Relaxed structures: Ta

In pure Ta, one Ta atom in 36 (16-fold site) was replaced by Ti or Zr. All runs used one cell of 36 atoms, in which the atoms and the lattice relaxed.

Ta (P63/mmc), relaxed in HSE06:
{"group": "P6_3/mmc", "cell": {"a": 5.453, "c": 8.64}, "sites": [["Ta", "2a", 0, 0, 0], ["Ta", "4f", "1/3", "2/3", 0.0622], ["Ta", "6h", 0.1707, 0.3414, 0.75]]}

Ta (P63/mmc), relaxed in HSE12s:
{"group": "P6_3/mmc", "cell": {"a": 5.451, "c": 8.644}, "sites": [["Ta", "2a", 0, 0, 0], ["Ta", "4f", "1/3", "2/3", 0.5622], ["Ta", "6h", 0.1707, 0.3413, 0.25]]}

Ti substituting for Ta (16-fold site) in Ta (P63/mmc), 1 in 36, relaxed in r2SCAN:
{"group": "P31m", "cell": {"a": 9.431, "c": 8.67}, "sites": [["Ta", "1a", 0, 0, 0.4388], ["Ta", "2b", "1/3", "2/3", 0.0623], ["Ta", "2b", "1/3", "2/3", 0.4379], ["Ta", "3c", 0, 0.334, 0.5625], ["Ta", "3c", 0, 0.3342, 0.9373], ["Ta", "3c", 0, 0.4959, 0.2503], ["Ta", "3c", 0, 0.6667, 0.5], ["Ta", "3c", 0, 0.667, 0], ["Ta", "3c", 0, 0.8373, 0.7491], ["Ta", "6d", 0.1625, 0.3333, 0.2499], ["Ta", "6d", 0.1705, 0.6662, 0.7502], ["Ti", "1a", 0, 0, 0.0626]]}

Ti substituting for Ta (16-fold site) in Ta (P63/mmc), 1 in 36, relaxed in PBEsol:
{"group": "P31m", "cell": {"a": 9.373, "c": 8.625}, "sites": [["Ta", "1a", 0, 0, 0.5614], ["Ta", "2b", "1/3", "2/3", 0.5623], ["Ta", "2b", "1/3", "2/3", 0.9375], ["Ta", "3c", 0, 0.1627, 0.2507], ["Ta", "3c", 0, 0.3329, 0], ["Ta", "3c", 0, 0.3333, 0.5], ["Ta", "3c", 0, 0.5041, 0.7498], ["Ta", "3c", 0, 0.6659, 0.0629], ["Ta", "3c", 0, 0.6661, 0.4374], ["Ta", "6d", 0.1626, 0.8293, 0.75], ["Ta", "6d", 0.1705, 0.5042, 0.2498], ["Ti", "1a", 0, 0, 0.9372]]}

Ti substituting for Ta (16-fold site) in Ta (P63/mmc), 1 in 36, relaxed in HSE06:
{"group": "P31m", "cell": {"a": 9.442, "c": 8.644}, "sites": [["Ta", "1a", 0, 0, 0.5616], ["Ta", "2b", "1/3", "2/3", 0.5618], ["Ta", "2b", "1/3", "2/3", 0.9379], ["Ta", "3c", 0, 0.1626, 0.2511], ["Ta", "3c", 0, 0.3327, 0], ["Ta", "3c", 0, 0.3335, 0.5], ["Ta", "3c", 0, 0.5041, 0.7498], ["Ta", "3c", 0, 0.6659, 0.4376], ["Ta", "3c", 0, 0.6659, 0.0623], ["Ta", "6d", 0.1624, 0.8294, 0.7502], ["Ta", "6d", 0.1705, 0.5044, 0.2497], ["Ti", "1a", 0, 0, 0.9376]]}

Ti substituting for Ta (16-fold site) in Ta (P63/mmc), 1 in 36, relaxed in HSE12s:
{"group": "P31m", "cell": {"a": 9.439, "c": 8.648}, "sites": [["Ta", "1a", 0, 0, 0.4384], ["Ta", "2b", "1/3", "2/3", 0.0623], ["Ta", "2b", "1/3", "2/3", 0.4381], ["Ta", "3c", 0, 0.3341, 0.9376], ["Ta", "3c", 0, 0.3341, 0.5624], ["Ta", "3c", 0, 0.4959, 0.2502], ["Ta", "3c", 0, 0.6665, 0.5], ["Ta", "3c", 0, 0.6674, 0], ["Ta", "3c", 0, 0.8374, 0.7489], ["Ta", "6d", 0.1624, 0.333, 0.2498], ["Ta", "6d", 0.1704, 0.6661, 0.7504], ["Ti", "1a", 0, 0, 0.0625]]}

Zr substituting for Ta (16-fold site) in Ta (P63/mmc), 1 in 36, relaxed in r2SCAN:
{"group": "P31m", "cell": {"a": 9.447, "c": 8.696}, "sites": [["Ta", "1a", 0, 0, 0.4404], ["Ta", "2b", "1/3", "2/3", 0.0617], ["Ta", "2b", "1/3", "2/3", 0.4389], ["Ta", "3c", 0, 0.3345, 0.5627], ["Ta", "3c", 0, 0.3359, 0.9363], ["Ta", "3c", 0, 0.4954, 0.25], ["Ta", "3c", 0, 0.6653, 0.9999], ["Ta", "3c", 0, 0.6658, 0.5001], ["Ta", "3c", 0, 0.8366, 0.7469], ["Ta", "6d", 0.1644, 0.3362, 0.2514], ["Ta", "6d", 0.1707, 0.6665, 0.7498], ["Zr", "1a", 0, 0, 0.0633]]}

Zr substituting for Ta (16-fold site) in Ta (P63/mmc), 1 in 36, relaxed in PBEsol:
{"group": "P31m", "cell": {"a": 9.39, "c": 8.648}, "sites": [["Ta", "1a", 0, 0, 0.5598], ["Ta", "2b", "1/3", "2/3", 0.5614], ["Ta", "2b", "1/3", "2/3", 0.9381], ["Ta", "3c", 0, 0.1633, 0.2528], ["Ta", "3c", 0, 0.334, 0.4999], ["Ta", "3c", 0, 0.3345, 0.0001], ["Ta", "3c", 0, 0.5044, 0.75], ["Ta", "3c", 0, 0.6641, 0.0638], ["Ta", "3c", 0, 0.6655, 0.4372], ["Ta", "6d", 0.1642, 0.8282, 0.7487], ["Ta", "6d", 0.1707, 0.5042, 0.2502], ["Zr", "1a", 0, 0, 0.9367]]}

Zr substituting for Ta (16-fold site) in Ta (P63/mmc), 1 in 36, relaxed in HSE06:
{"group": "P31m", "cell": {"a": 9.46, "c": 8.668}, "sites": [["Ta", "1a", 0, 0, 0.5601], ["Ta", "2b", "1/3", "2/3", 0.5609], ["Ta", "2b", "1/3", "2/3", 0.9383], ["Ta", "3c", 0, 0.1632, 0.2532], ["Ta", "3c", 0, 0.334, 0.4999], ["Ta", "3c", 0, 0.3347, 0.0001], ["Ta", "3c", 0, 0.5047, 0.7497], ["Ta", "3c", 0, 0.6642, 0.0633], ["Ta", "3c", 0, 0.6654, 0.4375], ["Ta", "6d", 0.1643, 0.8281, 0.7489], ["Ta", "6d", 0.1708, 0.5043, 0.2501], ["Zr", "1a", 0, 0, 0.9368]]}

Zr substituting for Ta (16-fold site) in Ta (P63/mmc), 1 in 36, relaxed in HSE12s:
{"group": "P31m", "cell": {"a": 9.457, "c": 8.674}, "sites": [["Ta", "1a", 0, 0, 0.56], ["Ta", "2b", "1/3", "2/3", 0.5609], ["Ta", "2b", "1/3", "2/3", 0.9383], ["Ta", "3c", 0, 0.3346, 0.4374], ["Ta", "3c", 0, 0.3358, 0.0635], ["Ta", "3c", 0, 0.4953, 0.7497], ["Ta", "3c", 0, 0.6652, 0.0001], ["Ta", "3c", 0, 0.6659, 0.4999], ["Ta", "3c", 0, 0.8367, 0.2533], ["Ta", "6d", 0.1644, 0.3362, 0.7488], ["Ta", "6d", 0.1707, 0.6664, 0.2501], ["Zr", "1a", 0, 0, 0.9367]]}
